Relaxed structures: TiMoS2Se2

In TiMoS2Se2, one S atom in 8 (next to 3 Ti) was replaced by P, Cl or Br. All runs used one cell of 24 atoms, in which the atoms and the lattice relaxed.

TiMoS2Se2 (P3m1), relaxed in LDA (CP2K):
{"group": "P3m1", "cell": {"a": 3.261, "c": 12.141}, "sites": [["Mo", "1c", "2/3", "1/3", 0.2451], ["S", "1a", 0, 0, 0.1226], ["S", "1c", "2/3", "1/3", 0.6243], ["Se", "1a", 0, 0, 0.3834], ["Se", "1c", "2/3", "1/3", 0.8818], ["Ti", "1a", 0, 0, 0.7428]]}

P substituting for S (next to 3 Ti) in TiMoS2Se2 (P3m1), 1 in 8, relaxed in r2SCAN+D3(BJ) (our DFT code):
{"group": "P3m1", "cell": {"a": 6.662, "c": 12.275}, "sites": [["Mo", "1a", 0, 0, 0.2457], ["Mo", "3d", 0.5, 0.0001, 0.2455], ["P", "1a", 0, 0, 0.6321], ["S", "1c", "2/3", "1/3", 0.1252], ["S", "3d", 0.1661, 0.3323, 0.1249], ["S", "3d", 0.5003, 0.0006, 0.6249], ["Se", "1a", 0, 0, 0.8734], ["Se", "1c", "2/3", "1/3", 0.3807], ["Se", "3d", 0.1663, 0.3325, 0.3811], ["Se", "3d", 0.5007, 0.0014, 0.8804], ["Ti", "1c", "2/3", "1/3", 0.7425], ["Ti", "3d", 0.1702, 0.3404, 0.7434]]}

P substituting for S (next to 3 Ti) in TiMoS2Se2 (P3m1), 1 in 8, relaxed in rVV10 (our DFT code):
{"group": "P3m1", "cell": {"a": 6.756, "c": 12.403}, "sites": [["Mo", "1a", 0, 0, 0.2455], ["Mo", "3d", 0.5, 0.0001, 0.2452], ["P", "1a", 0, 0, 0.6309], ["S", "1c", "2/3", "1/3", 0.1246], ["S", "3d", 0.1661, 0.3323, 0.1244], ["S", "3d", 0.5002, 0.0005, 0.6247], ["Se", "1a", 0, 0, 0.8756], ["Se", "1c", "2/3", "1/3", 0.382], ["Se", "3d", 0.1663, 0.3327, 0.3823], ["Se", "3d", 0.5007, 0.0014, 0.881], ["Ti", "1c", "2/3", "1/3", 0.7409], ["Ti", "3d", 0.1696, 0.3392, 0.7426]]}

P substituting for S (next to 3 Ti) in TiMoS2Se2 (P3m1), 1 in 8, relaxed in LDA (CP2K):
{"group": "P3m1", "cell": {"a": 6.529, "c": 12.08}, "sites": [["Mo", "1a", 0, 0, 0.2454], ["Mo", "3d", 0.5, 0, 0.2453], ["P", "1a", 0, 0, 0.6231], ["S", "1c", "2/3", "1/3", 0.1226], ["S", "3d", 0.1663, 0.3327, 0.1223], ["S", "3d", 0.5007, 0.0015, 0.6234], ["Se", "1a", 0, 0, 0.8807], ["Se", "1c", "2/3", "1/3", 0.3842], ["Se", "3d", 0.1664, 0.3327, 0.3844], ["Se", "3d", 0.5002, 0.0003, 0.883], ["Ti", "1c", "2/3", "1/3", 0.7414], ["Ti", "3d", 0.1676, 0.3351, 0.7424]]}

Cl substituting for S (next to 3 Ti) in TiMoS2Se2 (P3m1), 1 in 8, relaxed in r2SCAN+D3(BJ) (our DFT code):
{"group": "P3m1", "cell": {"a": 6.617, "c": 12.563}, "sites": [["Cl", "1a", 0, 0, 0.6212], ["Mo", "1a", 0, 0, 0.2455], ["Mo", "3d", 0.5001, 0.0001, 0.2453], ["S", "1c", "2/3", "1/3", 0.1264], ["S", "3d", 0.0003, 0.5002, 0.6286], ["S", "3d", 0.1665, 0.3329, 0.1264], ["Se", "1a", 0, 0, 0.8731], ["Se", "1c", "2/3", "1/3", 0.378], ["Se", "3d", 0.001, 0.5005, 0.8793], ["Se", "3d", 0.1669, 0.3338, 0.3779], ["Ti", "1c", "2/3", "1/3", 0.7437], ["Ti", "3d", 0.171, 0.3421, 0.7466]]}

Cl substituting for S (next to 3 Ti) in TiMoS2Se2 (P3m1), 1 in 8, relaxed in rVV10 (our DFT code):
{"group": "P3m1", "cell": {"a": 6.715, "c": 12.632}, "sites": [["Cl", "1a", 0, 0, 0.6202], ["Mo", "1a", 0, 0, 0.2453], ["Mo", "3d", 0.5001, 0.0001, 0.245], ["S", "1c", "2/3", "1/3", 0.1254], ["S", "3d", 0.0006, 0.5003, 0.6275], ["S", "3d", 0.1664, 0.3328, 0.1254], ["Se", "1a", 0, 0, 0.8739], ["Se", "1c", "2/3", "1/3", 0.3798], ["Se", "3d", 0.0003, 0.5002, 0.8807], ["Se", "3d", 0.167, 0.3339, 0.3797], ["Ti", "1c", "2/3", "1/3", 0.7412], ["Ti", "3d", 0.1715, 0.343, 0.7465]]}

Cl substituting for S (next to 3 Ti) in TiMoS2Se2 (P3m1), 1 in 8, relaxed in LDA (CP2K):
{"group": "P3m1", "cell": {"a": 6.515, "c": 12.235}, "sites": [["Cl", "1a", 0, 0, 0.6201], ["Mo", "1a", 0, 0, 0.245], ["Mo", "3d", 0.5001, 0.0002, 0.2446], ["S", "1c", "2/3", "1/3", 0.1227], ["S", "3d", 0.0013, 0.5007, 0.6256], ["S", "3d", 0.1664, 0.3328, 0.1227], ["Se", "1a", 0, 0, 0.8771], ["Se", "1c", "2/3", "1/3", 0.382], ["Se", "3d", 0.0001, 0.5, 0.8825], ["Se", "3d", 0.167, 0.3341, 0.3818], ["Ti", "1c", "2/3", "1/3", 0.7413], ["Ti", "3d", 0.1704, 0.3408, 0.7467]]}

Br substituting for S (next to 3 Ti) in TiMoS2Se2 (P3m1), 1 in 8, relaxed in r2SCAN+D3(BJ) (our DFT code):
{"group": "P3m1", "cell": {"a": 6.635, "c": 12.66}, "sites": [["Br", "1a", 0, 0, 0.6121], ["Mo", "1a", 0, 0, 0.2442], ["Mo", "3d", 0.5001, 0.0003, 0.2436], ["S", "1c", "2/3", "1/3", 0.1258], ["S", "3d", 0, 0.5, 0.6324], ["S", "3d", 0.1663, 0.3326, 0.1259], ["Se", "1a", 0, 0, 0.8723], ["Se", "1c", "2/3", "1/3", 0.3754], ["Se", "3d", 0.0005, 0.5003, 0.8814], ["Se", "3d", 0.1673, 0.3346, 0.375], ["Ti", "1c", "2/3", "1/3", 0.7468], ["Ti", "3d", 0.1723, 0.3445, 0.7496]]}

Br substituting for S (next to 3 Ti) in TiMoS2Se2 (P3m1), 1 in 8, relaxed in rVV10 (our DFT code):
{"group": "P3m1", "cell": {"a": 6.734, "c": 12.73}, "sites": [["Br", "1a", 0, 0, 0.6107], ["Mo", "1a", 0, 0, 0.244], ["Mo", "3d", 0.5001, 0.0003, 0.2433], ["S", "1c", "2/3", "1/3", 0.1248], ["S", "3d", 0.0003, 0.5002, 0.6314], ["S", "3d", 0.1662, 0.3325, 0.1248], ["Se", "1a", 0, 0, 0.8729], ["Se", "1c", "2/3", "1/3", 0.3772], ["Se", "3d", 0.1674, 0.3348, 0.3767], ["Se", "3d", 0.5001, 0.0003, 0.8828], ["Ti", "1c", "2/3", "1/3", 0.7442], ["Ti", "3d", 0.173, 0.3459, 0.7497]]}

Br substituting for S (next to 3 Ti) in TiMoS2Se2 (P3m1), 1 in 8, relaxed in LDA (CP2K):
{"group": "P3m1", "cell": {"a": 6.534, "c": 12.348}, "sites": [["Br", "1a", 0, 0, 0.6109], ["Mo", "1a", 0, 0, 0.2435], ["Mo", "3d", 0.5002, 0.0004, 0.2426], ["S", "1c", "2/3", "1/3", 0.122], ["S", "3d", 0.0012, 0.5006, 0.6301], ["S", "3d", 0.1662, 0.3325, 0.1222], ["Se", "1a", 0, 0, 0.8763], ["Se", "1c", "2/3", "1/3", 0.3788], ["Se", "3d", 0.1675, 0.3351, 0.3782], ["Se", "3d", 0.5002, 0.0004, 0.8847], ["Ti", "1c", "2/3", "1/3", 0.7444], ["Ti", "3d", 0.1719, 0.3438, 0.7503]]}
